Relaxed structures: Ba2AlTaO6

Biaxial strain was applied to Ba2AlTaO6 in the (100) plane. Positive strain is tensile. The atoms and the rest of the lattice relaxed, so that the only stress is the imposed one.

Ba2AlTaO6 (P4/mmm), relaxed in PBEsol (Quantum ESPRESSO):
{"group": "P4/mmm", "cell": {"a": 3.997, "c": 7.997}, "sites": [["Al", "1a", 0, 0, 0], ["Ba", "2h", 0.5, 0.5, 0.2258], ["O", "2e", 0, 0.5, 0.5], ["O", "2f", 0, 0.5, 0], ["O", "2g", 0, 0, 0.2534], ["Ta", "1b", 0, 0, 0.5]]}

Ba2AlTaO6 (P4/mmm), relaxed in LDA (VASP):
{"group": "P4/mmm", "cell": {"a": 3.966, "c": 7.896}, "sites": [["Al", "1a", 0, 0, 0], ["Ba", "2h", 0.5, 0.5, 0.2251], ["O", "2e", 0, 0.5, 0.5], ["O", "2f", 0, 0.5, 0], ["O", "2g", 0, 0, 0.2513], ["Ta", "1b", 0, 0, 0.5]]}

Ba2AlTaO6 (P4/mmm), -2% biaxial strain in the (100) plane, relaxed in PBEsol (Quantum ESPRESSO):
{"group": "Pmmm", "cell": {"a": 3.917, "b": 4.05, "c": 7.837}, "sites": [["Al", "1a", 0, 0, 0], ["Ba", "2t", 0.5, 0.5, 0.2264], ["O", "1b", 0.5, 0, 0], ["O", "1d", 0.5, 0, 0.5], ["O", "1e", 0, 0.5, 0], ["O", "1g", 0, 0.5, 0.5], ["O", "2q", 0, 0, 0.2507], ["Ta", "1c", 0, 0, 0.5]]}

Ba2AlTaO6 (P4/mmm), -1% biaxial strain in the (100) plane, relaxed in PBEsol (Quantum ESPRESSO):
{"group": "Pmmm", "cell": {"a": 3.957, "b": 4.023, "c": 7.917}, "sites": [["Al", "1a", 0, 0, 0], ["Ba", "2t", 0.5, 0.5, 0.2261], ["O", "1b", 0.5, 0, 0], ["O", "1d", 0.5, 0, 0.5], ["O", "1e", 0, 0.5, 0], ["O", "1g", 0, 0.5, 0.5], ["O", "2q", 0, 0, 0.252], ["Ta", "1c", 0, 0, 0.5]]}

Ba2AlTaO6 (P4/mmm), +1% biaxial strain in the (100) plane, relaxed in PBEsol (Quantum ESPRESSO):
{"group": "Pmmm", "cell": {"a": 3.973, "b": 4.037, "c": 8.077}, "sites": [["Al", "1a", 0, 0, 0], ["Ba", "2t", 0.5, 0.5, 0.2255], ["O", "1b", 0.5, 0, 0], ["O", "1d", 0.5, 0, 0.5], ["O", "1e", 0, 0.5, 0], ["O", "1g", 0, 0.5, 0.5], ["O", "2q", 0, 0, 0.2549], ["Ta", "1c", 0, 0, 0.5]]}

Ba2AlTaO6 (P4/mmm), +2% biaxial strain in the (100) plane, relaxed in PBEsol (Quantum ESPRESSO):
{"group": "Pmmm", "cell": {"a": 3.95, "b": 4.077, "c": 8.157}, "sites": [["Al", "1a", 0, 0, 0], ["Ba", "2t", 0.5, 0.5, 0.2254], ["O", "1b", 0.5, 0, 0], ["O", "1d", 0.5, 0, 0.5], ["O", "1e", 0, 0.5, 0], ["O", "1g", 0, 0.5, 0.5], ["O", "2q", 0, 0, 0.2565], ["Ta", "1c", 0, 0, 0.5]]}

Ba2AlTaO6 (P4/mmm), +2% biaxial strain in the (100) plane, relaxed in LDA (VASP):
{"group": "Pmmm", "cell": {"a": 3.921, "b": 4.045, "c": 8.054}, "sites": [["Al", "1a", 0, 0, 0], ["Ba", "2t", 0.5, 0.5, 0.2246], ["O", "1b", 0.5, 0, 0], ["O", "1d", 0.5, 0, 0.5], ["O", "1e", 0, 0.5, 0], ["O", "1g", 0, 0.5, 0.5], ["O", "2q", 0, 0, 0.2542], ["Ta", "1c", 0, 0, 0.5]]}

Ba2AlTaO6 (P4/mmm), +2% biaxial strain in the (100) plane, relaxed in LAK (VASP):
{"group": "Pmmm", "cell": {"a": 3.983, "b": 4.117, "c": 8.253}, "sites": [["Al", "1a", 0, 0, 0], ["Ba", "2t", 0.5, 0.5, 0.2255], ["O", "1b", 0.5, 0, 0], ["O", "1d", 0.5, 0, 0.5], ["O", "1e", 0, 0.5, 0], ["O", "1g", 0, 0.5, 0.5], ["O", "2q", 0, 0, 0.2577], ["Ta", "1c", 0, 0, 0.5]]}

Ba2AlTaO6 (P4/mmm), +2% biaxial strain in the (100) plane, other dimensions held, relaxed in PBEsol (Quantum ESPRESSO):
{"group": "Pmmm", "cell": {"a": 3.997, "b": 4.077, "c": 8.157}, "sites": [["Al", "1a", 0, 0, 0], ["Ba", "2t", 0.5, 0.5, 0.2252], ["O", "1b", 0.5, 0, 0], ["O", "1d", 0.5, 0, 0.5], ["O", "1e", 0, 0.5, 0], ["O", "1g", 0, 0.5, 0.5], ["O", "2q", 0, 0, 0.2565], ["Ta", "1c", 0, 0, 0.5]]}
